Crystal record: Ta2NbW2Mo4 (C2/m)

The starting structure is a calculated one from the Alexandria database (agm004560977).

r2SCAN: meta-GGA DFT (VASP), gave the structure
PBEsol: plane-wave DFT (GPAW), relaxed for itself
PET-OMat-S: machine-learned potential, relaxed for itself

Computing times, on virtual CPUs of a shared Intel Xeon server
Method | k-points | One run
r2SCAN (VASP) | 10×10×5 | not given
r2SCAN (GPAW) | 10×10×5 | 15 min on 8 CPUs
PBEsol (GPAW) | 10×10×5 | 4.7 min on 8 CPUs
SCAN+rVV10 (VASP) | 10×10×5 | not given
PET-OMat-S | n/a | under 1 s on 1 CPU
One run is the wall time to compute the 9-atom cell from scratch, at fixed geometry with those k-points, plus any analysis of its bands, orbitals and charges, which differs between methods.

The density of states is a broadened average over interpolated bands, and can be 20% or more from the value at the Fermi level itself.

{"space_group": "C2/m (No. 12)", "abc_angstrom": [13.661, 3.196, 7.144], "angles": [90, 108.55, 90], "sites": [["Nb", "2a", 0, 0, 0], ["Mo", "4i", 0.22, 0, 0.3336], ["Mo", "4i", 0.5579, 0, 0.3316], ["Ta", "4i", 0.1102, 0, 0.6642], ["W", "4i", 0.6707, 0, 0.004]]}

Property | Method and value
Formation energy (eV/atom) | r2SCAN gives −0.139, PBEsol gives −0.133, PET-OMat-S gives −0.122
Volume per atom (Å³) | r2SCAN gives 16.43, PBEsol gives 16.07, PET-OMat-S gives 16.61
Bulk modulus (GPa) | PET-OMat-S gives 240
Density of states at E_F (states/eV per atom) | r2SCAN gives 0.41, PBEsol gives 0.44

It has no band gap in r2SCAN.

At 0 K, PET-OMat-S finds no imaginary vibration in a supercell of 36 atoms.